Relaxed structures from a DFT study of C on O's site in Ga2O3 (R-3c)

They can include metastable forms and reference structures, such as a clean host or a free molecule. Learned potentials proposed many of the starting structures, and made any amorphous part.

A periodic cell (CGa32O47, charge -2), relaxed in r2SCAN:
80
Lattice="-4.9855 -8.6352 0 -9.971 0 0 -4.9855 -2.8784 -8.9624" pbc="T T T"
Ga -14.969 -8.654 -8.662
Ga -9.974 -8.612 -8.681
Ga -12.472 -4.316 -8.657
Ga -7.449 -4.306 -8.657
O -9.014 -10.024 -7.936
O -11.718 -8.745 -7.872
O -14.206 -7.098 -7.854
O -6.515 -5.791 -7.871
O -14.227 -4.52 -7.923
O -9.195 -4.442 -7.853
O -11.658 -2.759 -7.909
O -13.965 -10.088 -7.85
O -16.684 -8.783 -7.8
O -9.212 -7.048 -7.847
O -11.484 -5.757 -7.837
O -6.672 -2.744 -7.838
Ga -12.474 -7.204 -7.014
Ga -7.477 -7.208 -7.01
Ga -9.977 -2.888 -7.012
Ga -4.894 -2.874 -6.971
Ga -12.469 -10.082 -6.434
Ga -9.958 -5.771 -6.428
Ga -14.965 -5.745 -6.441
Ga -17.473 -10.099 -6.315
O -15.644 -10.191 -5.608
O -10.82 -10.12 -5.587
O -13.225 -8.519 -5.608
O -8.25 -8.43 -5.591
O -15.932 -7.198 -5.599
O -10.947 -7.198 -5.605
O -13.234 -5.967 -5.616
O -8.239 -5.88 -5.599
O -5.838 -4.275 -5.622
O -10.659 -4.208 -5.6
C -13.493 -2.879 -5.6
O -8.454 -2.879 -5.603
Ga -12.486 -4.297 -4.893
Ga -14.944 -8.626 -4.783
Ga -9.979 -8.65 -4.764
Ga -7.485 -4.313 -4.772
Ga -12.463 -7.186 -4.197
Ga -7.489 -7.19 -4.191
Ga -9.978 -2.871 -4.195
Ga -4.89 -2.884 -4.231
O -6.499 -8.637 -3.37
O -14.197 -7.344 -3.36
O -11.698 -5.608 -3.405
O -8.979 -4.305 -3.357
O -6.669 -3.012 -3.369
O -9.196 -1.315 -3.354
O -11.5 -8.603 -3.336
O -9.22 -7.29 -3.349
O -6.734 -5.645 -3.335
O -4.03 -4.371 -3.269
O -11.655 -2.994 -3.294
O -4.258 -1.234 -3.278
Ga -4.989 -5.782 -2.526
Ga -9.982 -5.737 -2.54
Ga -7.45 -1.453 -2.546
Ga -2.501 -1.441 -2.545
Ga -12.481 -4.315 -1.991
Ga -7.462 -4.327 -1.956
Ga -14.946 -8.653 -1.949
Ga -9.969 -8.618 -1.924
O -5.75 -7.074 -1.152
O -13.216 -8.779 -1.127
O -8.223 -8.748 -1.098
O -10.74 -7.054 -1.118
O -13.418 -5.759 -1.122
O -8.459 -5.758 -1.121
O -10.738 -4.463 -1.124
O -5.749 -4.446 -1.093
O -8.223 -2.771 -1.145
O -3.246 -2.741 -1.118
O -10.953 -1.437 -1.123
O -5.966 -1.443 -1.117
Ga -12.483 -7.201 -0.255
Ga -7.462 -7.19 -0.288
Ga -9.968 -2.898 -0.317
Ga -4.974 -2.865 -0.299

A periodic cell (CGa32O47), relaxed in r2SCAN:
80
Lattice="-4.9855 -8.6352 0 -9.971 0 0 -4.9855 -2.8784 -8.9624" pbc="T T T"
Ga -10.047 -8.565 -8.722
Ga -12.532 -4.433 -8.688
Ga -7.476 -4.3 -8.655
Ga -14.981 -8.689 -8.632
O -9.085 -9.959 -8.015
O -11.748 -8.772 -7.854
O -9.219 -7.042 -7.853
O -14.285 -4.567 -7.945
O -14.007 -10.14 -7.83
O -16.721 -8.822 -7.765
O -14.233 -7.128 -7.835
O -11.492 -5.811 -7.841
O -6.536 -5.768 -7.849
O -9.229 -4.43 -7.85
O -6.669 -2.746 -7.842
O -11.941 -3.042 -7.512
Ga -4.829 -2.847 -7.087
Ga -12.497 -7.226 -7.002
Ga -7.49 -7.166 -7.023
Ga -9.978 -2.917 -6.92
Ga -12.411 -10.109 -6.434
Ga -9.954 -5.788 -6.425
Ga -14.957 -5.743 -6.443
C -12.97 -2.976 -6.27
Ga -17.362 -9.847 -6.149
O -15.579 -10.162 -5.565
O -10.646 -10.222 -5.59
O -13.16 -8.545 -5.579
O -8.276 -8.364 -5.552
O -15.922 -7.194 -5.596
O -10.939 -7.209 -5.591
O -13.225 -5.953 -5.609
O -8.211 -5.864 -5.6
O -5.707 -4.169 -5.583
O -8.405 -2.868 -5.573
O -10.573 -4.239 -5.527
Ga -12.43 -4.292 -4.912
Ga -7.469 -4.317 -4.789
Ga -14.886 -8.592 -4.746
Ga -9.992 -8.63 -4.738
Ga -12.441 -7.173 -4.188
Ga -7.484 -7.159 -4.16
Ga -9.935 -2.87 -4.139
Ga -5.092 -2.883 -4.148
O -6.508 -8.626 -3.385
O -14.176 -7.319 -3.353
O -11.704 -5.605 -3.381
O -6.715 -5.599 -3.366
O -4.001 -4.272 -3.447
O -11.687 -2.98 -3.359
O -4.208 -1.343 -3.416
O -11.473 -8.626 -3.33
O -9.232 -7.316 -3.303
O -8.978 -4.322 -3.324
O -6.763 -2.986 -3.336
O -9.209 -1.29 -3.314
Ga -4.967 -5.735 -2.578
Ga -9.996 -5.738 -2.519
Ga -7.49 -1.417 -2.508
Ga -2.492 -1.427 -2.532
Ga -12.471 -4.281 -2.017
Ga -14.973 -8.626 -1.922
Ga -9.999 -8.606 -1.902
Ga -7.503 -4.341 -1.942
O -5.798 -7.043 -1.193
O -13.465 -5.691 -1.199
O -13.231 -8.766 -1.078
O -8.255 -8.77 -1.126
O -8.493 -5.783 -1.107
O -10.768 -4.481 -1.11
O -5.754 -4.417 -1.146
O -8.261 -2.78 -1.138
O -3.265 -2.738 -1.137
O -10.98 -1.438 -1.132
O -5.984 -1.424 -1.09
O -10.812 -7.105 -1.018
Ga -7.489 -7.214 -0.29
Ga -12.595 -7.129 -0.273
Ga -10.018 -2.918 -0.316
Ga -4.981 -2.857 -0.287

A periodic cell (CGa32O47, atomic moments summing to 1.3 μB), relaxed in r2SCAN:
80
Lattice="-4.9855 -8.6352 0 -9.971 0 0 -4.9855 -2.8784 -8.9624" pbc="T T T"
Ga -14.957 -8.635 -8.665
Ga -9.988 -8.608 -8.679
Ga -12.461 -4.313 -8.665
Ga -7.484 -4.314 -8.668
O -9.006 -10.04 -7.913
O -16.698 -8.74 -7.853
O -11.689 -2.739 -7.881
O -13.978 -10.075 -7.846
O -11.714 -8.763 -7.842
O -14.203 -7.062 -7.845
O -9.214 -7.05 -7.845
O -11.488 -5.75 -7.833
O -6.489 -5.739 -7.841
O -14.193 -4.436 -7.831
O -9.216 -4.439 -7.844
O -6.73 -2.742 -7.847
Ga -4.991 -2.83 -7.067
Ga -12.466 -7.199 -7.016
Ga -7.475 -7.165 -7.022
Ga -9.977 -2.878 -7.015
Ga -17.447 -10.009 -6.469
Ga -12.47 -10.08 -6.427
Ga -14.949 -5.75 -6.42
Ga -9.969 -5.762 -6.424
O -15.697 -10.197 -5.615
O -10.72 -10.212 -5.601
O -13.217 -8.524 -5.599
O -8.24 -8.457 -5.613
O -15.934 -7.189 -5.602
O -10.948 -7.204 -5.601
O -13.227 -5.945 -5.59
O -8.227 -5.873 -5.605
O -10.703 -4.201 -5.588
O -5.735 -4.181 -5.602
C -13.356 -2.89 -5.612
O -8.455 -2.878 -5.6
Ga -14.956 -8.634 -4.782
Ga -9.961 -8.643 -4.785
Ga -7.485 -4.313 -4.774
Ga -12.454 -4.386 -4.745
Ga -12.462 -7.228 -4.181
Ga -7.479 -7.191 -4.185
Ga -9.979 -2.878 -4.186
Ga -4.996 -2.922 -4.14
O -11.474 -8.653 -3.364
O -6.502 -8.64 -3.369
O -14.201 -7.34 -3.358
O -9.215 -7.327 -3.36
O -11.714 -5.649 -3.353
O -6.727 -5.623 -3.36
O -8.993 -4.316 -3.356
O -6.731 -3.012 -3.355
O -9.218 -1.314 -3.36
O -4.221 -1.32 -3.373
O -4.023 -4.345 -3.294
O -11.686 -3.015 -3.318
Ga -9.972 -5.758 -2.538
Ga -4.997 -5.781 -2.525
Ga -7.485 -1.441 -2.534
Ga -2.486 -1.443 -2.536
Ga -14.962 -8.641 -1.948
Ga -9.971 -8.636 -1.945
Ga -12.472 -4.318 -1.926
Ga -7.487 -4.319 -1.939
O -13.223 -8.772 -1.13
O -8.235 -8.765 -1.127
O -10.728 -7.067 -1.126
O -5.758 -7.071 -1.133
O -13.448 -5.756 -1.122
O -8.465 -5.757 -1.121
O -10.729 -4.453 -1.116
O -5.758 -4.442 -1.106
O -8.236 -2.749 -1.114
O -3.252 -2.742 -1.112
O -10.951 -1.433 -1.108
O -5.966 -1.442 -1.13
Ga -12.47 -7.194 -0.322
Ga -7.486 -7.194 -0.302
Ga -9.973 -2.882 -0.3
Ga -4.99 -2.869 -0.292

A periodic cell (CGa32O47, charge +2), relaxed in r2SCAN:
80
Lattice="-4.9855 -8.6352 0 -9.971 0 0 -4.9855 -2.8784 -8.9624" pbc="T T T"
Ga -12.406 -4.418 -8.792
Ga -10.037 -8.562 -8.715
Ga -7.486 -4.313 -8.694
Ga -14.978 -8.668 -8.632
O -9.051 -9.976 -7.924
O -14.23 -6.991 -7.852
O -9.172 -7.045 -7.867
O -11.469 -5.795 -7.851
O -9.199 -4.446 -7.858
O -6.785 -2.725 -7.868
O -14.02 -10.102 -7.818
O -16.728 -8.811 -7.823
O -11.745 -8.761 -7.841
O -6.401 -5.679 -7.827
O -11.765 -3.055 -7.562
O -13.793 -4.028 -7.352
Ga -5.127 -2.673 -7.079
Ga -12.481 -7.192 -7.007
Ga -7.44 -7.159 -7.025
Ga -9.905 -2.929 -6.899
C -12.816 -3.295 -6.511
Ga -12.499 -10.04 -6.425
Ga -9.925 -5.812 -6.434
Ga -17.519 -9.943 -6.343
Ga -14.956 -5.753 -6.326
O -15.736 -10.222 -5.585
O -10.685 -10.211 -5.595
O -13.241 -8.524 -5.587
O -8.276 -8.436 -5.576
O -15.941 -7.213 -5.602
O -10.953 -7.214 -5.61
O -13.232 -5.982 -5.58
O -8.176 -5.883 -5.619
O -5.696 -4.109 -5.598
O -8.41 -2.842 -5.555
O -10.502 -4.275 -5.501
Ga -12.339 -4.387 -4.887
Ga -14.973 -8.658 -4.762
Ga -7.489 -4.318 -4.772
Ga -9.991 -8.609 -4.748
Ga -12.487 -7.21 -4.182
Ga -7.486 -7.183 -4.167
Ga -9.952 -2.894 -4.134
Ga -5.106 -2.892 -4.081
O -4.007 -4.296 -3.462
O -11.486 -8.638 -3.355
O -6.513 -8.638 -3.36
O -11.72 -5.641 -3.375
O -6.728 -5.606 -3.373
O -11.718 -3.005 -3.394
O -4.217 -1.351 -3.434
O -14.211 -7.341 -3.342
O -9.228 -7.329 -3.328
O -8.985 -4.322 -3.29
O -6.793 -2.999 -3.318
O -9.239 -1.306 -3.328
Ga -4.996 -5.752 -2.578
Ga -7.51 -1.406 -2.559
Ga -2.501 -1.438 -2.557
Ga -10.001 -5.77 -2.531
Ga -12.503 -4.308 -2.042
Ga -14.975 -8.615 -1.937
Ga -9.986 -8.621 -1.932
Ga -7.511 -4.33 -1.924
O -13.496 -5.703 -1.189
O -13.221 -8.769 -1.062
O -8.244 -8.781 -1.147
O -5.785 -7.049 -1.141
O -8.509 -5.757 -1.089
O -10.809 -4.526 -1.125
O -5.757 -4.415 -1.147
O -8.302 -2.741 -1.068
O -3.227 -2.745 -1.145
O -5.961 -1.458 -1.147
O -10.91 -1.439 -1.067
O -10.788 -7.123 -1.047
Ga -10.064 -3.005 -0.386
Ga -7.515 -7.196 -0.316
Ga -12.567 -7.108 -0.348
Ga -4.948 -2.874 -0.298

A periodic cell (CGa32O47, charge +4), relaxed in r2SCAN:
80
Lattice="-4.9855 -8.6352 0 -9.971 0 0 -4.9855 -2.8784 -8.9624" pbc="T T T"
Ga -14.967 -8.597 -8.694
Ga -10 -8.621 -8.658
Ga -12.477 -4.318 -8.661
Ga -7.515 -4.334 -8.56
O -14.011 -10.036 -7.855
O -16.719 -8.69 -7.912
O -9.227 -7.055 -7.863
O -14.225 -7.041 -7.874
O -11.5 -5.743 -7.852
O -9.251 -4.449 -7.853
O -8.987 -10.096 -7.775
O -11.709 -8.773 -7.808
O -6.497 -5.74 -7.833
O -11.736 -2.728 -7.806
O -6.814 -2.721 -7.841
O -14.164 -4.396 -7.749
Ga -5.109 -2.871 -7.162
Ga -12.49 -7.196 -7.056
Ga -9.962 -2.86 -7.065
Ga -7.502 -7.157 -7.018
Ga -17.34 -9.911 -6.573
Ga -9.983 -5.746 -6.474
Ga -12.474 -10.06 -6.419
Ga -14.992 -5.791 -6.45
O -10.618 -10.28 -5.564
O -15.716 -10.186 -5.619
O -13.208 -8.525 -5.577
O -8.245 -8.529 -5.616
O -15.96 -7.21 -5.598
O -10.994 -7.15 -5.611
O -13.278 -5.963 -5.633
O -8.266 -5.923 -5.61
O -10.716 -4.181 -5.6
O -5.72 -4.176 -5.634
O -8.429 -2.902 -5.643
Ga -10.007 -8.565 -4.909
Ga -12.409 -4.57 -4.884
Ga -14.954 -8.612 -4.758
Ga -7.521 -4.385 -4.797
Ga -9.829 -2.866 -4.278
C -12.656 -2.615 -4.274
Ga -12.462 -7.266 -4.165
Ga -7.48 -7.207 -4.177
Ga -5.199 -3.045 -4.178
O -3.611 -1.813 -3.824
O -11.391 -8.717 -3.388
O -9.235 -7.437 -3.37
O -11.747 -5.596 -3.363
O -6.745 -5.617 -3.38
O -9.011 -4.326 -3.39
O -4.022 -4.334 -3.379
O -11.665 -2.722 -3.422
O -9.228 -1.307 -3.359
O -6.496 -8.6 -3.311
O -14.183 -7.329 -3.34
O -6.809 -3.015 -3.349
Ga -9.981 -5.74 -2.573
Ga -5.038 -5.787 -2.523
Ga -7.503 -1.439 -2.516
Ga -2.402 -1.24 -2.24
Ga -14.914 -8.591 -1.929
Ga -10.079 -8.509 -1.85
Ga -7.512 -4.313 -1.925
Ga -12.545 -4.393 -1.834
O -8.502 -5.755 -1.151
O -10.766 -4.375 -1.2
O -3.238 -2.722 -1.16
O -5.931 -1.432 -1.182
O -13.191 -8.764 -1.117
O -8.34 -8.735 -1.096
O -5.769 -7.069 -1.082
O -10.801 -6.976 -1.135
O -13.518 -5.792 -1.098
O -5.76 -4.441 -1.14
O -8.247 -2.725 -1.106
O -10.92 -1.352 -1.009
Ga -12.504 -7.189 -0.306
Ga -7.516 -7.157 -0.285
Ga -9.977 -2.874 -0.306
Ga -5.006 -2.878 -0.315

A periodic cell (CGa32O47, charge -1, atomic moments summing to 0.6 μB), relaxed in r2SCAN:
80
Lattice="-4.9855 -8.6352 0 -9.971 0 0 -4.9855 -2.8784 -8.9624" pbc="T T T"
Ga -14.961 -8.64 -8.666
Ga -9.98 -8.614 -8.682
Ga -12.468 -4.313 -8.663
Ga -7.46 -4.31 -8.661
O -13.973 -10.081 -7.854
O -9.013 -10.037 -7.925
O -11.719 -8.747 -7.862
O -6.501 -5.77 -7.855
O -9.199 -4.445 -7.853
O -11.66 -2.754 -7.905
O -16.686 -8.772 -7.821
O -14.204 -7.07 -7.846
O -9.211 -7.054 -7.848
O -11.482 -5.75 -7.838
O -14.205 -4.449 -7.845
O -6.705 -2.736 -7.845
Ga -12.469 -7.191 -7.014
Ga -7.476 -7.198 -7.012
Ga -9.966 -2.891 -7.013
Ga -4.963 -2.818 -6.976
Ga -17.426 -10.08 -6.403
Ga -12.489 -10.066 -6.436
Ga -9.961 -5.772 -6.432
Ga -14.959 -5.741 -6.425
O -15.647 -10.19 -5.611
O -10.808 -10.155 -5.596
O -13.226 -8.502 -5.607
O -8.237 -8.469 -5.604
O -15.931 -7.195 -5.598
O -10.947 -7.201 -5.605
O -13.223 -5.927 -5.601
O -8.239 -5.894 -5.6
O -10.665 -4.209 -5.596
O -5.826 -4.243 -5.611
C -13.429 -2.879 -5.605
O -8.453 -2.879 -5.602
Ga -9.972 -8.654 -4.783
Ga -14.945 -8.625 -4.776
Ga -12.443 -4.312 -4.802
Ga -7.505 -4.327 -4.769
Ga -12.46 -7.195 -4.193
Ga -7.482 -7.203 -4.19
Ga -9.968 -2.867 -4.192
Ga -4.967 -2.941 -4.231
O -11.486 -8.624 -3.353
O -6.496 -8.643 -3.367
O -14.196 -7.337 -3.358
O -9.216 -7.32 -3.357
O -11.702 -5.619 -3.383
O -8.987 -4.313 -3.353
O -6.705 -3.019 -3.359
O -9.199 -1.312 -3.353
O -4.234 -1.309 -3.362
O -6.735 -5.643 -3.344
O -4.027 -4.355 -3.285
O -11.659 -3.002 -3.299
Ga -9.976 -5.753 -2.536
Ga -4.993 -5.779 -2.525
Ga -7.46 -1.448 -2.541
Ga -2.496 -1.445 -2.539
Ga -9.971 -8.632 -1.95
Ga -12.474 -4.317 -1.956
Ga -14.95 -8.649 -1.946
Ga -7.475 -4.32 -1.947
O -13.214 -8.776 -1.128
O -8.232 -8.762 -1.124
O -10.733 -7.061 -1.129
O -5.753 -7.074 -1.145
O -13.43 -5.759 -1.123
O -8.462 -5.758 -1.122
O -10.733 -4.458 -1.113
O -5.752 -4.446 -1.101
O -8.232 -2.757 -1.117
O -3.245 -2.743 -1.115
O -10.946 -1.434 -1.107
O -5.958 -1.447 -1.134
Ga -12.474 -7.2 -0.287
Ga -7.475 -7.196 -0.299
Ga -9.971 -2.885 -0.295
Ga -4.979 -2.871 -0.3

A periodic cell (CGa32O47, charge +1, atomic moments summing to 0.7 μB), relaxed in r2SCAN:
80
Lattice="-4.9855 -8.6352 0 -9.971 0 0 -4.9855 -2.8784 -8.9624" pbc="T T T"
Ga -10.034 -8.588 -8.712
Ga -12.512 -4.451 -8.711
Ga -7.496 -4.307 -8.686
Ga -14.978 -8.67 -8.644
O -9.05 -10.005 -7.957
O -9.214 -7.052 -7.859
O -6.514 -5.739 -7.853
O -14.246 -4.49 -7.88
O -9.23 -4.435 -7.853
O -6.723 -2.744 -7.857
O -14.01 -10.12 -7.833
O -16.729 -8.803 -7.803
O -11.737 -8.778 -7.848
O -14.228 -7.095 -7.844
O -11.487 -5.815 -7.841
O -11.905 -3.076 -7.495
Ga -4.956 -2.84 -7.121
Ga -12.488 -7.227 -7.003
Ga -7.482 -7.135 -7.035
Ga -9.92 -2.913 -6.909
Ga -12.419 -10.088 -6.434
Ga -14.945 -5.753 -6.432
Ga -9.95 -5.793 -6.427
C -12.776 -3.018 -6.315
Ga -17.398 -9.801 -6.242
O -15.623 -10.169 -5.586
O -10.614 -10.239 -5.615
O -13.174 -8.544 -5.582
O -8.285 -8.36 -5.563
O -15.929 -7.195 -5.611
O -10.943 -7.212 -5.593
O -13.225 -5.965 -5.601
O -8.196 -5.854 -5.614
O -5.659 -4.133 -5.607
O -8.395 -2.857 -5.571
O -10.561 -4.243 -5.52
Ga -12.409 -4.363 -4.873
Ga -14.908 -8.604 -4.755
Ga -7.456 -4.31 -4.79
Ga -9.992 -8.624 -4.74
Ga -12.45 -7.197 -4.182
Ga -7.484 -7.158 -4.162
Ga -9.94 -2.876 -4.136
Ga -5.084 -2.879 -4.11
O -3.994 -4.282 -3.454
O -6.509 -8.624 -3.386
O -14.183 -7.325 -3.35
O -11.711 -5.624 -3.369
O -6.709 -5.594 -3.38
O -11.711 -2.988 -3.396
O -4.206 -1.337 -3.421
O -11.472 -8.642 -3.342
O -9.23 -7.316 -3.312
O -8.974 -4.321 -3.327
O -6.765 -2.987 -3.339
O -9.217 -1.292 -3.325
Ga -4.974 -5.74 -2.575
Ga -9.989 -5.739 -2.524
Ga -7.497 -1.418 -2.518
Ga -2.488 -1.427 -2.543
Ga -12.47 -4.287 -2.007
Ga -14.974 -8.625 -1.935
Ga -9.995 -8.613 -1.91
Ga -7.506 -4.337 -1.941
O -5.784 -7.049 -1.168
O -13.478 -5.697 -1.184
O -5.755 -4.426 -1.15
O -13.226 -8.769 -1.074
O -8.253 -8.771 -1.135
O -8.493 -5.773 -1.108
O -10.766 -4.472 -1.118
O -8.273 -2.771 -1.128
O -3.265 -2.742 -1.148
O -10.971 -1.438 -1.133
O -5.985 -1.432 -1.096
O -10.803 -7.106 -1.029
Ga -7.5 -7.205 -0.304
Ga -12.583 -7.126 -0.317
Ga -10.022 -2.907 -0.306
Ga -4.982 -2.873 -0.295

A periodic cell (CGa32O47, charge +3, atomic moments summing to 0.7 μB), relaxed in r2SCAN:
80
Lattice="-4.9855 -8.6352 0 -9.971 0 0 -4.9855 -2.8784 -8.9624" pbc="T T T"
Ga -12.393 -4.447 -8.867
Ga -10.021 -8.589 -8.695
Ga -7.495 -4.315 -8.7
Ga -14.961 -8.658 -8.642
O -9.004 -10.023 -7.855
O -16.72 -8.792 -7.851
O -9.181 -7.054 -7.864
O -11.475 -5.787 -7.869
O -9.211 -4.449 -7.855
O -6.801 -2.732 -7.865
O -14.016 -10.09 -7.816
O -11.731 -8.768 -7.831
O -14.222 -6.976 -7.848
O -6.398 -5.673 -7.828
O -11.76 -3.068 -7.579
O -13.739 -4.017 -7.375
Ga -5.168 -2.703 -7.064
Ga -12.471 -7.186 -7.015
Ga -7.449 -7.138 -7.037
Ga -9.87 -2.921 -6.906
C -12.767 -3.34 -6.641
Ga -12.502 -10.023 -6.418
Ga -17.44 -9.88 -6.384
Ga -9.941 -5.8 -6.435
Ga -14.968 -5.785 -6.319
O -15.733 -10.219 -5.604
O -10.683 -10.219 -5.59
O -13.246 -8.498 -5.592
O -8.274 -8.447 -5.58
O -15.952 -7.226 -5.605
O -10.959 -7.204 -5.61
O -13.223 -5.922 -5.583
O -8.19 -5.881 -5.624
O -5.673 -4.112 -5.619
O -8.416 -2.845 -5.557
O -10.574 -4.253 -5.517
Ga -14.971 -8.652 -4.75
Ga -9.992 -8.607 -4.755
Ga -12.353 -4.39 -4.79
Ga -7.482 -4.326 -4.78
Ga -12.485 -7.208 -4.185
Ga -7.488 -7.186 -4.165
Ga -9.946 -2.899 -4.129
Ga -5.111 -2.882 -4.062
O -4 -4.287 -3.461
O -11.483 -8.639 -3.367
O -6.509 -8.637 -3.359
O -6.72 -5.61 -3.384
O -11.724 -3.005 -3.405
O -4.208 -1.351 -3.437
O -14.208 -7.332 -3.341
O -9.226 -7.335 -3.336
O -11.725 -5.649 -3.349
O -8.99 -4.336 -3.312
O -6.801 -3.01 -3.335
O -9.242 -1.304 -3.343
Ga -5 -5.754 -2.565
Ga -7.51 -1.408 -2.595
Ga -2.498 -1.433 -2.552
Ga -9.991 -5.779 -2.531
Ga -12.498 -4.311 -2.01
Ga -14.974 -8.621 -1.939
Ga -9.975 -8.63 -1.942
Ga -7.509 -4.338 -1.938
O -13.503 -5.707 -1.169
O -5.758 -4.431 -1.151
O -5.949 -1.477 -1.175
O -13.211 -8.772 -1.071
O -8.24 -8.782 -1.145
O -5.762 -7.062 -1.113
O -8.5 -5.759 -1.092
O -10.8 -4.529 -1.127
O -8.312 -2.75 -1.101
O -3.224 -2.749 -1.141
O -10.909 -1.442 -1.07
O -10.773 -7.133 -1.049
Ga -12.551 -7.108 -0.388
Ga -10.064 -3.004 -0.392
Ga -7.509 -7.196 -0.318
Ga -4.947 -2.897 -0.306

A periodic cell (CGa76O113, charge -2), relaxed in r2SCAN:
190
Lattice="7.4783 10.0743 4.4812 12.4638 -1.4392 -4.4812 -4.9855 11.5135 -4.4812" pbc="T T T"
O 8.205 8.434 -7.918
O 8.433 11.569 -7.947
O 5.775 10.213 -7.841
Ga 7.563 10.088 -6.981
Ga 7.467 7.205 -6.434
Ga 4.972 11.519 -6.433
Ga 9.949 11.498 -6.303
O 9.221 4.407 -5.594
O 6.492 5.736 -5.606
O 11.495 5.748 -5.613
O 4.207 7.047 -5.59
O 9.204 6.976 -5.613
O 6.619 8.672 -5.622
O 11.783 8.749 -5.6
O 1.733 8.76 -5.605
O 3.982 10.073 -5.602
C 8.935 10.075 -5.601
O 1.727 11.389 -5.604
O 11.781 11.397 -5.607
O 6.618 11.478 -5.584
O 4.202 13.102 -5.613
O 9.203 13.174 -5.592
O 6.49 14.413 -5.599
O 11.493 14.405 -5.59
O 9.22 15.743 -5.61
Ga 9.952 8.65 -4.905
Ga 7.482 4.31 -4.779
Ga 12.465 4.326 -4.775
Ga -0.001 8.645 -4.776
Ga 4.976 8.63 -4.769
Ga 7.467 12.947 -4.769
Ga 2.485 12.958 -4.777
Ga 12.475 12.961 -4.774
Ga 9.981 17.287 -4.775
Ga 12.447 1.463 -4.205
Ga 4.99 5.75 -4.192
Ga 9.962 5.766 -4.189
Ga -2.501 10.079 -4.172
Ga 2.498 10.08 -4.192
Ga 7.564 10.061 -4.22
Ga 12.458 10.077 -4.19
Ga 4.981 14.396 -4.195
Ga 9.958 14.404 -4.187
Ga 12.491 18.718 -4.167
O 8.457 -0.007 -3.36
O 10.703 1.339 -3.395
O 8.228 3 -3.358
O 13.215 3.034 -3.37
O 5.96 4.308 -3.358
O 10.947 4.331 -3.362
O 3.252 5.625 -3.357
O 8.227 5.606 -3.354
O 13.221 5.644 -3.366
O 0.769 7.324 -3.362
O 10.736 7.335 -3.399
O -1.507 8.629 -3.363
O 3.477 8.638 -3.361
O 13.461 8.641 -3.359
O 0.772 9.94 -3.37
O 5.777 9.935 -3.361
O -1.686 11.633 -3.432
O 3.265 11.645 -3.368
O 13.232 11.643 -3.352
O 0.994 12.949 -3.364
O 10.952 12.958 -3.362
O 3.249 14.267 -3.361
O 8.229 14.3 -3.354
O 13.223 14.255 -3.36
O 15.711 15.925 -3.367
O 5.74 15.968 -3.361
O 10.722 15.963 -3.36
O 13.426 17.234 -3.389
O 8.459 17.285 -3.358
O 10.737 18.583 -3.36
O 5.72 7.297 -3.326
O 8.432 8.581 -3.257
O 10.777 9.957 -3.291
O 8.203 11.716 -3.286
O 5.948 12.988 -3.334
O -1.73 14.257 -3.324
Ga 5.013 11.505 -2.555
Ga 9.961 11.51 -2.552
Ga 4.981 2.875 -2.524
Ga 9.97 2.888 -2.534
Ga 14.95 2.874 -2.531
Ga -2.501 7.185 -2.536
Ga 2.506 7.194 -2.53
Ga 7.461 7.173 -2.514
Ga 12.454 7.212 -2.547
Ga -0.004 11.509 -2.535
Ga 14.958 11.505 -2.53
Ga 2.493 15.827 -2.531
Ga 7.478 15.845 -2.533
Ga 12.458 15.825 -2.532
Ga 9.966 20.146 -2.532
Ga 0.017 8.624 -1.951
Ga 9.95 8.632 -1.989
Ga 4.974 0.007 -1.94
Ga 2.499 4.321 -1.947
Ga 7.475 4.31 -1.948
Ga 12.467 4.327 -1.945
Ga 5.001 8.637 -1.947
Ga 14.958 8.634 -1.947
Ga 2.503 12.948 -1.949
Ga 12.463 12.944 -1.948
Ga 17.451 12.936 -1.947
Ga 7.484 12.963 -1.932
Ga -0.001 17.273 -1.939
Ga 4.991 17.265 -1.948
Ga 9.97 17.268 -1.947
O 4.218 1.583 -1.121
O 1.521 2.895 -1.148
O 6.49 2.883 -1.116
O -0.75 4.197 -1.13
O 4.228 4.193 -1.11
O 9.21 4.197 -1.118
O 1.741 5.89 -1.12
O 6.722 5.873 -1.108
O 11.709 5.892 -1.126
O 16.696 5.892 -1.122
O 4.01 7.196 -1.112
O 8.998 7.183 -1.092
O 13.977 7.204 -1.119
O 1.755 8.499 -1.122
O 6.705 8.493 -1.077
O 11.696 8.497 -1.119
O 16.692 8.505 -1.113
O 4.234 10.201 -1.126
O 9.219 10.208 -1.108
O 14.198 10.198 -1.115
O 1.546 11.512 -1.122
O 6.494 11.517 -1.103
O 11.488 11.524 -1.102
O 16.464 11.499 -1.122
O 4.234 12.821 -1.119
O 9.225 12.838 -1.1
O 14.201 12.816 -1.117
O 1.752 14.523 -1.117
O 6.726 14.529 -1.111
O 11.706 14.512 -1.122
O 4.015 15.824 -1.123
O 8.991 15.836 -1.113
O 1.741 17.132 -1.126
O 6.728 17.142 -1.117
O 4.241 18.824 -1.14
O 6.502 20.139 -1.138
Ga 2.472 1.445 -0.256
Ga 4.986 5.755 -0.285
Ga 9.976 5.76 -0.29
Ga 2.5 10.074 -0.296
Ga 7.483 10.071 -0.299
Ga 12.455 10.07 -0.3
Ga 17.463 10.067 -0.289
Ga 4.989 14.388 -0.296
Ga 9.974 14.396 -0.29
Ga 2.501 18.698 -0.308
Ga 4.973 2.871 0.31
Ga 2.496 7.197 0.299
Ga 7.485 7.194 0.304
Ga 12.462 7.204 0.287
Ga 4.992 11.512 0.287
Ga 9.974 11.518 0.289
Ga 14.955 11.506 0.297
Ga 2.499 15.818 0.296
Ga 7.478 15.835 0.297
O 5.739 4.441 1.126
O 8.456 5.749 1.128
O 3.472 5.755 1.124
O 5.744 7.057 1.129
O 10.735 7.065 1.122
O 3.259 8.764 1.122
O 8.235 8.764 1.125
O 13.222 8.769 1.118
O 5.966 10.074 1.12
O 10.954 10.075 1.121
O 3.261 11.38 1.125
O 8.238 11.383 1.116
O 13.221 11.382 1.125
O 5.747 13.085 1.116
O 10.733 13.087 1.122
O 3.478 14.377 1.119
O 8.458 14.402 1.118
O 5.742 15.699 1.12
Ga 7.489 12.951 1.939
Ga 4.995 8.636 1.953
Ga 9.971 8.633 1.951
Ga 7.482 10.077 2.538
O 6.494 8.631 3.345
O 9.219 9.941 3.347
O 6.705 11.653 3.321
